Relaxed structures: CoCuO3

Films of CoCuO3 with (11-20) faces were cut to different thicknesses. Each has the bulk's composition, and bare surfaces. The in-plane lattice was held at the bulk's, and all atoms relaxed.

The (11-20) surface of CoCuO3 (R-3), 4.8 Å film, spin-polarized, relaxed in PBEsol (doubtful):
20
Lattice="7.1163 0.0011 0 -0.5715 5.1986 0 0 0 17.3014" pbc="T T F"
O 1.37 2.565 6.643
O 3.766 4.634 6.715
O 6.325 0.876 6.771
Cu 4.503 1.216 7.301
Cu 2 4.115 7.406
Co 5.418 4.389 7.431
Co 0.91 1.173 7.471
O 0.105 4.551 7.862
O 2.723 0.814 8.021
O 4.956 2.797 8.087
O 4.861 5.003 9.214
O 0.549 1.786 9.28
O 2.596 3.247 9.439
Co 2.362 1.427 9.83
Co 4.399 3.411 9.87
Cu 0.701 3.683 9.895
Cu 5.886 1.385 10
O 4.064 1.725 10.53
O 6.052 3.165 10.586
O 1.902 0.035 10.658

The (11-20) surface of CoCuO3 (R-3), 7.2 Å film, spin-polarized, relaxed in PBEsol:
30
Lattice="7.1163 0.0011 0 -0.5715 5.1986 0 0 0 19.7143" pbc="T T F"
O 1.355 2.643 6.579
O 3.754 4.793 6.745
O 6.272 1.019 6.818
Co 0.866 1.279 7.441
Cu 4.427 1.381 7.397
Cu 2.085 4.125 7.404
Co 5.341 4.554 7.518
O 0.058 4.65 7.826
O 2.66 0.97 8.091
O 4.998 2.906 8.255
O 0.511 1.902 9.095
O 4.811 5.098 9.149
O 2.579 3.41 9.251
Cu 0.551 3.824 9.61
Co 2.236 1.681 9.806
Co 4.309 3.518 9.908
Cu 5.994 1.375 10.104
O 3.966 1.789 10.463
O 1.733 0.101 10.565
O 6.034 3.298 10.619
O 1.547 2.294 11.459
O 3.885 4.229 11.623
O 6.487 0.55 11.888
Co 1.204 0.646 12.197
Cu 4.46 1.075 12.31
Cu 2.118 3.819 12.317
Co 5.679 3.921 12.273
O 0.273 4.18 12.897
O 2.791 0.407 12.97
O 5.19 2.557 13.135

The (11-20) surface of CoCuO3 (R-3), 9.7 Å film, spin-polarized, relaxed in PBEsol (doubtful):
40
Lattice="7.1163 0.0011 0 -0.5715 5.1986 0 0 0 22.1272" pbc="T T F"
O 1.266 2.566 6.573
O 3.756 4.828 6.717
O 6.268 1.018 6.823
Cu 2.375 3.784 7.227
Cu 4.371 1.393 7.412
Co 0.86 1.217 7.497
Co 5.362 4.581 7.513
O 0.011 4.641 7.926
O 2.621 1.007 8.169
O 4.962 2.93 8.26
O 5.291 0.002 9.077
O 0.493 1.934 9.108
O 2.513 3.469 9.173
Cu 0.584 3.902 9.7
Co 2.211 1.74 9.834
Co 4.258 3.634 9.859
Cu 5.909 1.547 9.962
O 3.941 1.898 10.439
O 5.987 3.441 10.597
O 1.781 0.169 10.703
O 1.491 2.431 11.424
O 3.83 4.359 11.53
O 6.448 0.703 11.688
Cu 4.48 1.054 12.165
Co 1.062 0.86 12.293
Co 5.56 4.165 12.269
Cu 2.117 3.896 12.427
O 2.779 0.666 13.019
O 5.097 2.599 13.05
O 0.188 4.329 12.954
O 4.855 4.87 13.868
O 0.652 1.593 13.958
O 2.69 3.158 14.201
Co 2.413 1.383 14.631
Co 4.455 3.219 14.614
Cu 6.017 1.208 14.715
Cu 0.326 4.014 14.9
O 4.121 1.583 15.304
O 6.062 2.972 15.41
O 2.006 0.034 15.554

The (11-20) surface of CoCuO3 (R-3), 9.7 Å film, spin-polarized, relaxed in r2SCAN (doubtful):
40
Lattice="7.1231 0.0048 0 -0.5693 5.2019 0 0 0 22.1272" pbc="T T F"
O 1.34 2.618 6.578
O 3.723 4.718 6.717
O 6.278 0.95 6.787
Co 0.859 1.246 7.434
Cu 4.421 1.293 7.378
Cu 2.001 4.179 7.411
Co 5.376 4.484 7.483
O 0.089 4.612 7.947
O 2.657 0.957 8.095
O 4.987 2.828 8.276
O 4.733 5.157 9.037
O 0.528 1.877 9.086
O 2.521 3.44 9.222
Co 2.236 1.693 9.834
Cu 0.586 3.82 9.788
Cu 5.914 1.534 9.907
Co 4.264 3.6 9.862
O 3.97 1.859 10.49
O 5.983 3.434 10.611
O 1.784 0.136 10.752
O 1.493 2.467 11.375
O 3.848 4.376 11.517
O 6.43 0.749 11.637
Cu 4.486 1.074 12.22
Co 1.041 0.91 12.293
Cu 2.121 3.985 12.339
Co 5.566 4.211 12.265
O 0.186 4.366 12.905
O 2.749 0.726 13.042
O 5.097 2.653 13.09
O 4.843 4.982 13.851
O 0.619 1.646 14.032
O 2.618 3.194 14.18
Co 4.455 3.326 14.644
Cu 5.979 1.315 14.75
Co 2.417 1.357 14.694
Cu 0.707 3.626 14.716
O 4.122 1.658 15.341
O 6.108 3.092 15.41
O 1.367 5.187 15.549
